Crystal record: B5Al2As3Sb4 (R3m)

This crystal was derived from Ga5Al2As3Sb4 (R3m; itself made from GaSb by substitution) by replacing Ga by B.

Method
VASP relaxed the cell in r2SCAN, with PBE PAW potentials (B, Al, As, Sb), a 520 eV cutoff, Gaussian smearing of 0.1 eV. A copy was also relaxed with PBEsol (VASP) and the machine-learned potential PET-OMAD-S.

Computing times, on virtual CPUs of a shared Intel Xeon server
Method | k-points | One run
r2SCAN (VASP) | 10×10×10 | 6.6 min on 8 CPUs
PBEsol (VASP) | 10×10×10 | 2.4 min on 6 CPUs
HSE06 (VASP) | 6×6×6 | 2 h on 16 CPUs
PET-OMAD-S | n/a | under 1 s on 1 CPU
One run is the wall time to compute the 14-atom cell from scratch, at fixed geometry with those k-points, plus any analysis of its bands, orbitals and charges, which differs between methods.

The density of states is a broadened average over interpolated bands, and can be 20% or more from the value at the Fermi level itself.

Structure
The crystal is trigonal (R3m). Its primitive cell in POSCAR format:
B5Al2As3Sb4
1.0
1.8554 3.2136 0
-1.8554 3.2136 0
0 -2.1424 22.2263
Al B As Sb
2 5 3 4
Direct
0.2864 0.2864 0.8592
0.7205 0.7205 0.1614
0.9992 0.9992 0.9975
0.5654 0.5654 0.6963
0.8532 0.8532 0.5597
0.1459 0.1459 0.4377
0.4336 0.4336 0.3007
0.3231 0.3231 0.9693
0.1769 0.1769 0.5308
0.7573 0.7573 0.2718
0.5996 0.5996 0.799
0.8875 0.8875 0.6625
0.4678 0.4678 0.4035
0.0336 0.0336 0.1007

Properties
Method | Formation energy (eV/atom) | Volume per atom (Å³) | Bulk modulus (GPa) | Density of states within 0.4 eV of E_F (states/eV per atom)
r2SCAN | 0.293 | 18.93 | n/a | 0.18
PBEsol | 0.341 | 18.19 | n/a | 0.27
PET-OMAD-S | 0.316 | 18.39 | 83 | n/a

It has no band gap in r2SCAN.

Stability
At 0 K, PET-OMAD-S finds no imaginary vibration in a supercell of 56 atoms. In r2SCAN it is unstable against its elements.